Relaxed structures: Ti2Te2P

In a sheet of Ti2Te2P, every Ti atom was replaced by V, Cr or Hf. Each began in the structure of Ti2Te2P, and the atoms and the in-plane lattice relaxed within its symmetry.

A sheet of V2Te2P, unstable to distortion according to a learned potential, relaxed in r2SCAN (VASP):
5
Lattice="3.5288 0 0 -1.7644 3.056 0 0 0 19.0282" pbc="T T F"
Te 0 2.037 6.514
V 1.764 1.019 8.354
P 0 0 9.514
V 0 2.037 10.674
Te 1.764 1.019 12.514

A sheet of V2Te2P, unstable to distortion according to a learned potential, relaxed in PBEsol (VASP):
5
Lattice="3.4768 0 0 -1.7384 3.011 0 0 0 19.0282" pbc="T T F"
Te 0 2.007 6.513
V 1.738 1.004 8.358
P 0 0 9.514
V 0 2.007 10.67
Te 1.738 1.004 12.515

A sheet of Cr2Te2P, spin-polarized, not the ground state, unstable to distortion according to a learned potential, relaxed in r2SCAN (VASP):
5
Lattice="3.6631 0 0 -1.8315 3.1723 0 0 0 18.9124" pbc="T T F"
Te 0 2.115 6.465
Cr 1.832 1.057 8.145
P 0 0 9.456
Cr 0 2.115 10.768
Te 1.832 1.057 12.448

A sheet of Cr2Te2P, spin-polarized, not the ground state, unstable to distortion according to a learned potential, relaxed in PBEsol (VASP):
5
Lattice="3.5387 0 0 -1.7694 3.0646 0 0 0 18.9124" pbc="T T F"
Te 0 2.043 6.644
Cr 1.769 1.022 8.389
P 0 0 9.456
Cr 0 2.043 10.523
Te 1.769 1.022 12.269

A sheet of Hf2Te2P, relaxed in r2SCAN (VASP):
5
Lattice="3.819 0 0 -1.9095 3.3073 0 0 0 19.5105" pbc="T T F"
Te 0 2.205 6.493
Hf 1.909 1.102 8.338
P 0 0 9.755
Hf 0 2.205 11.173
Te 1.909 1.102 13.017

A sheet of Hf2Te2P, relaxed in PBEsol (VASP):
5
Lattice="3.7615 0 0 -1.8808 3.2576 0 0 0 19.5105" pbc="T T F"
Te 0 2.172 6.488
Hf 1.881 1.086 8.352
P 0 0 9.755
Hf 0 2.172 11.159
Te 1.881 1.086 13.023

A sheet of Hf2Te2P, held on the lattice of Ti2Te2P, relaxed in r2SCAN (VASP):
5
Lattice="3.6495 0 0 -1.8247 3.1606 0 0 0 19.2706" pbc="T T F"
Te 0 2.107 6.25
Hf 1.825 1.054 8.171
P 0 0 9.635
Hf 0 2.107 11.1
Te 1.825 1.054 13.02

A sheet of Hf2Te2P, held on the lattice of Ti2Te2P, relaxed in PBEsol (VASP):
5
Lattice="3.5851 0 0 -1.7926 3.1048 0 0 0 19.2706" pbc="T T F"
Te 0 2.07 6.214
Hf 1.793 1.035 8.168
P 0 0 9.635
Hf 0 2.07 11.103
Te 1.793 1.035 13.056
